ScZnInO4 (R3m)

The starting structure is that of InGaZnO4 (R3m), with Ga replaced by Sc.

Method
VASP relaxed the cell in PBE, with PBE PAW potentials (O, Sc_sv, Zn, In_d), a 520 eV cutoff, Gaussian smearing of 0.02 eV. That geometry also served for r2SCAN (VASP). A copy was also relaxed with the machine-learned potential MACE-MPA-0+D3(BJ).

Computing times, on virtual CPUs of a shared server
Method | k-points | One run
PBE (VASP) | 8×8×8 | 2.3 min on 1 CPU
r2SCAN (VASP) | 8×8×8 | 8.8 min on 2 CPUs
MACE-MPA-0+D3(BJ) | n/a | under 1 s on 1 CPU
One run is the wall time to compute the 7-atom cell from scratch, at fixed geometry with those k-points, plus any analysis of its bands, orbitals and charges, which differs between methods.

Structure
Trigonal, R3m (No. 160, hexagonal axes), with a = 3.437 Å, c = 26.860 Å
O 3a (0, 0, 0.2958), 3a (0, 0, 0.7077), 3a (0, 0, 0.1208), 3a (0, 0, 0.8669)
Sc 3a (0, 0, 0.7867)
Zn 3a (0, 0, 0.2214)
In 3a (0, 0, 0.0008)

Sc has 5 O at 1.98 to 2.15 Å; Zn has 4 O at 2.00 to 2.06 Å; In has 6 O at 2.24 to 2.26 Å.

Stability
At 0 K, MACE-MPA-0+D3(BJ) finds no imaginary vibration in a supercell of 28 atoms.

Properties
Property | Method and value
Band gap (eV) | PBE gives 1.73, r2SCAN gives 2.17
Formation energy (eV/atom) | PBE gives −2.181, MACE-MPA-0+D3(BJ) gives −2.377
Volume per atom (Å³) | PBE gives 13.09, MACE-MPA-0+D3(BJ) gives 12.83
Bulk modulus (GPa) | MACE-MPA-0+D3(BJ) gives 139
Harmonic-mean electron mass (m_e) | PBE gives 0.255

In PBE the gap is nearly direct; the valence edge is mainly O p.